Relaxed structures: Ni5In2

Biaxial strain was applied to Ni5In2 in the (001) plane. Positive strain is tensile. The atoms and the rest of the lattice relaxed, so that the only stress is the imposed one.

Ni5In2 (Cccm), relaxed in HSE06:
{"group": "Cccm", "cell": {"a": 6.223, "b": 11.284, "c": 5.306}, "sites": [["In", "8l", 0.1954, 0.3974, 0], ["Ni", "4a", 0, 0, 0.25], ["Ni", "8h", 0, 0.2312, 0.25], ["Ni", "8l", 0.2319, 0.3676, 0.5]]}

Ni5In2 (Cccm), relaxed in HSE12s:
{"group": "Cccm", "cell": {"a": 6.201, "b": 11.277, "c": 5.292}, "sites": [["In", "8l", 0.1969, 0.397, 0], ["Ni", "4a", 0, 0, 0.25], ["Ni", "8h", 0, 0.2316, 0.25], ["Ni", "8l", 0.2305, 0.3679, 0.5]]}

Ni5In2 (Cccm), -3% biaxial strain in the (001) plane, relaxed in r2SCAN:
{"group": "Cccm", "cell": {"a": 6.089, "b": 10.846, "c": 5.487}, "sites": [["In", "8l", 0.193, 0.3986, 0], ["Ni", "4a", 0, 0, 0.25], ["Ni", "8h", 0, 0.2314, 0.25], ["Ni", "8l", 0.2362, 0.3655, 0.5]]}

Ni5In2 (Cccm), -3% biaxial strain in the (001) plane, relaxed in PBEsol:
{"group": "Cccm", "cell": {"a": 6.08, "b": 10.803, "c": 5.451}, "sites": [["In", "8l", 0.192, 0.3989, 0], ["Ni", "4a", 0, 0, 0.25], ["Ni", "8h", 0, 0.2309, 0.25], ["Ni", "8l", 0.2357, 0.3656, 0.5]]}

Ni5In2 (Cccm), -3% biaxial strain in the (001) plane, relaxed in r2SCAN+rVV10:
{"group": "Cccm", "cell": {"a": 6.064, "b": 10.803, "c": 5.462}, "sites": [["In", "8l", 0.1927, 0.3986, 0], ["Ni", "4a", 0, 0, 0.25], ["Ni", "8h", 0, 0.2313, 0.25], ["Ni", "8l", 0.2361, 0.3656, 0.5]]}

Ni5In2 (Cccm), -3% biaxial strain in the (001) plane, relaxed in HSE06:
{"group": "Cccm", "cell": {"a": 6.035, "b": 10.948, "c": 5.493}, "sites": [["In", "8l", 0.1955, 0.3977, 0], ["Ni", "4a", 0, 0, 0.25], ["Ni", "8h", 0, 0.2322, 0.25], ["Ni", "8l", 0.2342, 0.3674, 0.5]]}

Ni5In2 (Cccm), -1.5% biaxial strain in the (001) plane, relaxed in r2SCAN:
{"group": "Cccm", "cell": {"a": 6.183, "b": 11.014, "c": 5.38}, "sites": [["In", "8l", 0.1926, 0.3987, 0], ["Ni", "4a", 0, 0, 0.25], ["Ni", "8h", 0, 0.2306, 0.25], ["Ni", "8l", 0.2346, 0.3654, 0.5]]}

Ni5In2 (Cccm), -1.5% biaxial strain in the (001) plane, relaxed in PBEsol:
{"group": "Cccm", "cell": {"a": 6.174, "b": 10.97, "c": 5.346}, "sites": [["In", "8l", 0.1915, 0.399, 0], ["Ni", "4a", 0, 0, 0.25], ["Ni", "8h", 0, 0.23, 0.25], ["Ni", "8l", 0.2341, 0.3656, 0.5]]}

Ni5In2 (Cccm), -1.5% biaxial strain in the (001) plane, relaxed in r2SCAN+rVV10:
{"group": "Cccm", "cell": {"a": 6.158, "b": 10.97, "c": 5.357}, "sites": [["In", "8l", 0.1921, 0.3988, 0], ["Ni", "4a", 0, 0, 0.25], ["Ni", "8h", 0, 0.2304, 0.25], ["Ni", "8l", 0.2344, 0.3656, 0.5]]}

Ni5In2 (Cccm), -1.5% biaxial strain in the (001) plane, relaxed in HSE06:
{"group": "Cccm", "cell": {"a": 6.128, "b": 11.118, "c": 5.388}, "sites": [["In", "8l", 0.1951, 0.3976, 0], ["Ni", "4a", 0, 0, 0.25], ["Ni", "8h", 0, 0.2315, 0.25], ["Ni", "8l", 0.2328, 0.3676, 0.5]]}

Ni5In2 (Cccm), +1.5% biaxial strain in the (001) plane, relaxed in r2SCAN:
{"group": "Cccm", "cell": {"a": 6.372, "b": 11.349, "c": 5.222}, "sites": [["In", "8l", 0.1928, 0.3988, 0], ["Ni", "4a", 0, 0, 0.25], ["Ni", "8h", 0, 0.2298, 0.25], ["Ni", "8l", 0.233, 0.3646, 0.5]]}

Ni5In2 (Cccm), +1.5% biaxial strain in the (001) plane, relaxed in PBEsol:
{"group": "Cccm", "cell": {"a": 6.362, "b": 11.304, "c": 5.192}, "sites": [["In", "8l", 0.1915, 0.3991, 0], ["Ni", "4a", 0, 0, 0.25], ["Ni", "8h", 0, 0.2292, 0.25], ["Ni", "8l", 0.2326, 0.3647, 0.5]]}

Ni5In2 (Cccm), +1.5% biaxial strain in the (001) plane, relaxed in r2SCAN+rVV10:
{"group": "Cccm", "cell": {"a": 6.345, "b": 11.304, "c": 5.198}, "sites": [["In", "8l", 0.1921, 0.399, 0], ["Ni", "4a", 0, 0, 0.25], ["Ni", "8h", 0, 0.2294, 0.25], ["Ni", "8l", 0.2326, 0.3648, 0.5]]}

Ni5In2 (Cccm), +1.5% biaxial strain in the (001) plane, relaxed in HSE06:
{"group": "Cccm", "cell": {"a": 6.315, "b": 11.456, "c": 5.24}, "sites": [["In", "8l", 0.1961, 0.3971, 0], ["Ni", "4a", 0, 0, 0.25], ["Ni", "8h", 0, 0.2313, 0.25], ["Ni", "8l", 0.2317, 0.3675, 0.5]]}

Ni5In2 (Cccm), +3% biaxial strain in the (001) plane, relaxed in r2SCAN:
{"group": "Cccm", "cell": {"a": 6.466, "b": 11.517, "c": 5.162}, "sites": [["In", "8l", 0.1936, 0.3988, 0], ["Ni", "4a", 0, 0, 0.25], ["Ni", "8h", 0, 0.2298, 0.25], ["Ni", "8l", 0.233, 0.3637, 0.5]]}

Ni5In2 (Cccm), +3% biaxial strain in the (001) plane, relaxed in PBEsol:
{"group": "Cccm", "cell": {"a": 6.456, "b": 11.471, "c": 5.133}, "sites": [["In", "8l", 0.1921, 0.3992, 0], ["Ni", "4a", 0, 0, 0.25], ["Ni", "8h", 0, 0.2291, 0.25], ["Ni", "8l", 0.2325, 0.3639, 0.5]]}

Ni5In2 (Cccm), +3% biaxial strain in the (001) plane, relaxed in r2SCAN+rVV10:
{"group": "Cccm", "cell": {"a": 6.439, "b": 11.471, "c": 5.14}, "sites": [["In", "8l", 0.1927, 0.399, 0], ["Ni", "4a", 0, 0, 0.25], ["Ni", "8h", 0, 0.2294, 0.25], ["Ni", "8l", 0.2325, 0.3639, 0.5]]}

Ni5In2 (Cccm), +3% biaxial strain in the (001) plane, relaxed in HSE06:
{"group": "Cccm", "cell": {"a": 6.408, "b": 11.626, "c": 5.185}, "sites": [["In", "8l", 0.1971, 0.3968, 0], ["Ni", "4a", 0, 0, 0.25], ["Ni", "8h", 0, 0.2316, 0.25], ["Ni", "8l", 0.2319, 0.3669, 0.5]]}

Ni5In2 (Cccm), +3% biaxial strain in the (001) plane, relaxed in HSE12s:
{"group": "Cccm", "cell": {"a": 6.385, "b": 11.621, "c": 5.169}, "sites": [["In", "8l", 0.1986, 0.3964, 0], ["Ni", "4a", 0, 0, 0.25], ["Ni", "8h", 0, 0.2324, 0.25], ["Ni", "8l", 0.2309, 0.3673, 0.5]]}

Ni5In2 (Cccm), +3% biaxial strain in the (001) plane, other dimensions held, relaxed in r2SCAN:
{"group": "Cccm", "cell": {"a": 6.466, "b": 11.517, "c": 5.294}, "sites": [["In", "8l", 0.1961, 0.3981, 0], ["Ni", "4a", 0, 0, 0.25], ["Ni", "8h", 0, 0.2311, 0.25], ["Ni", "8l", 0.2347, 0.3633, 0.5]]}

Ni5In2 (Cccm), +3% biaxial strain in the (001) plane, other dimensions held, relaxed in PBEsol:
{"group": "Cccm", "cell": {"a": 6.456, "b": 11.471, "c": 5.261}, "sites": [["In", "8l", 0.1944, 0.3985, 0], ["Ni", "4a", 0, 0, 0.25], ["Ni", "8h", 0, 0.2303, 0.25], ["Ni", "8l", 0.2341, 0.3635, 0.5]]}

Ni5In2 (Cccm), +3% biaxial strain in the (001) plane, other dimensions held, relaxed in r2SCAN+rVV10:
{"group": "Cccm", "cell": {"a": 6.439, "b": 11.471, "c": 5.27}, "sites": [["In", "8l", 0.195, 0.3983, 0], ["Ni", "4a", 0, 0, 0.25], ["Ni", "8h", 0, 0.2306, 0.25], ["Ni", "8l", 0.234, 0.3636, 0.5]]}

Ni5In2 (Cccm), +3% biaxial strain in the (001) plane, other dimensions held, relaxed in HSE06:
{"group": "Cccm", "cell": {"a": 6.408, "b": 11.626, "c": 5.306}, "sites": [["In", "8l", 0.1992, 0.3963, 0], ["Ni", "4a", 0, 0, 0.25], ["Ni", "8h", 0, 0.2325, 0.25], ["Ni", "8l", 0.233, 0.3664, 0.5]]}
